Relaxed structures: VNbCB

A uniaxial stress strained VNbCB along [0001]. Positive strain is tensile. The atoms and the rest of the lattice relaxed, so that the only stress is the imposed one.

VNbCB (R3m), relaxed in PW91 (VASP):
{"group": "R3m", "cell": {"a": 3.12, "c": 15.243}, "sites": [["B", "3a", 0, 0, 0.0062], ["C", "3a", 0, 0, 0.494], ["Nb", "3a", 0, 0, 0.2473], ["V", "3a", 0, 0, 0.7525]]}

VNbCB (R3m), relaxed in r2SCAN+rVV10 (VASP):
{"group": "R3m", "cell": {"a": 3.1, "c": 15.145}, "sites": [["B", "3a", 0, 0, 0.006], ["C", "3a", 0, 0, 0.4944], ["Nb", "3a", 0, 0, 0.2474], ["V", "3a", 0, 0, 0.7522]]}

VNbCB (R3m), +1% uniaxial strain along [0001], relaxed in PBE (GPAW):
{"group": "R3m", "cell": {"a": 3.102, "c": 15.344}, "sites": [["B", "3a", 0, 0, 0.0056], ["C", "3a", 0, 0, 0.495], ["Nb", "3a", 0, 0, 0.2469], ["V", "3a", 0, 0, 0.7525]]}

VNbCB (R3m), +1% uniaxial strain along [0001], relaxed in PW91 (VASP):
{"group": "R3m", "cell": {"a": 3.111, "c": 15.395}, "sites": [["B", "3a", 0, 0, 0.9939], ["C", "3a", 0, 0, 0.5059], ["Nb", "3a", 0, 0, 0.7528], ["V", "3a", 0, 0, 0.2474]]}

VNbCB (R3m), +1% uniaxial strain along [0001], relaxed in r2SCAN+rVV10 (VASP):
{"group": "R3m", "cell": {"a": 3.092, "c": 15.296}, "sites": [["B", "3a", 0, 0, 0.006], ["C", "3a", 0, 0, 0.4945], ["Nb", "3a", 0, 0, 0.2473], ["V", "3a", 0, 0, 0.7523]]}

VNbCB (R3m), +2% uniaxial strain along [0001], relaxed in PBE (GPAW):
{"group": "R3m", "cell": {"a": 3.094, "c": 15.496}, "sites": [["B", "3a", 0, 0, 0.0055], ["C", "3a", 0, 0, 0.4951], ["Nb", "3a", 0, 0, 0.2468], ["V", "3a", 0, 0, 0.7527]]}

VNbCB (R3m), +2% uniaxial strain along [0001], relaxed in PW91 (VASP):
{"group": "R3m", "cell": {"a": 3.103, "c": 15.548}, "sites": [["B", "3a", 0, 0, 0.9939], ["C", "3a", 0, 0, 0.5059], ["Nb", "3a", 0, 0, 0.753], ["V", "3a", 0, 0, 0.2472]]}

VNbCB (R3m), +2% uniaxial strain along [0001], relaxed in r2SCAN+rVV10 (VASP):
{"group": "R3m", "cell": {"a": 3.084, "c": 15.448}, "sites": [["B", "3a", 0, 0, 0.0059], ["C", "3a", 0, 0, 0.4945], ["Nb", "3a", 0, 0, 0.2472], ["V", "3a", 0, 0, 0.7524]]}

VNbCB (R3m), +3% uniaxial strain along [0001], relaxed in PBE (GPAW):
{"group": "R3m", "cell": {"a": 3.086, "c": 15.648}, "sites": [["B", "3a", 0, 0, 0.0054], ["C", "3a", 0, 0, 0.4951], ["Nb", "3a", 0, 0, 0.2466], ["V", "3a", 0, 0, 0.7529]]}

VNbCB (R3m), +3% uniaxial strain along [0001], relaxed in PW91 (VASP):
{"group": "R3m", "cell": {"a": 3.095, "c": 15.7}, "sites": [["B", "3a", 0, 0, 0.994], ["C", "3a", 0, 0, 0.5058], ["Nb", "3a", 0, 0, 0.7532], ["V", "3a", 0, 0, 0.247]]}

VNbCB (R3m), +3% uniaxial strain along [0001], relaxed in r2SCAN+rVV10 (VASP):
{"group": "R3m", "cell": {"a": 3.077, "c": 15.599}, "sites": [["B", "3a", 0, 0, 0.0059], ["C", "3a", 0, 0, 0.4946], ["Nb", "3a", 0, 0, 0.247], ["V", "3a", 0, 0, 0.7526]]}

VNbCB (R3m), +3% uniaxial strain along [0001], other dimensions held, relaxed in PBE (GPAW):
{"group": "R3m", "cell": {"a": 3.11, "c": 15.648}, "sites": [["B", "3a", 0, 0, 0.0053], ["C", "3a", 0, 0, 0.4953], ["Nb", "3a", 0, 0, 0.2466], ["V", "3a", 0, 0, 0.7528]]}

VNbCB (R3m), +3% uniaxial strain along [0001], other dimensions held, relaxed in PW91 (VASP):
{"group": "R3m", "cell": {"a": 3.12, "c": 15.7}, "sites": [["B", "3a", 0, 0, 0.0059], ["C", "3a", 0, 0, 0.4943], ["Nb", "3a", 0, 0, 0.2468], ["V", "3a", 0, 0, 0.753]]}

VNbCB (R3m), +3% uniaxial strain along [0001], other dimensions held, relaxed in r2SCAN+rVV10 (VASP):
{"group": "R3m", "cell": {"a": 3.1, "c": 15.599}, "sites": [["B", "3a", 0, 0, 0.9942], ["C", "3a", 0, 0, 0.5053], ["Nb", "3a", 0, 0, 0.753], ["V", "3a", 0, 0, 0.2475]]}
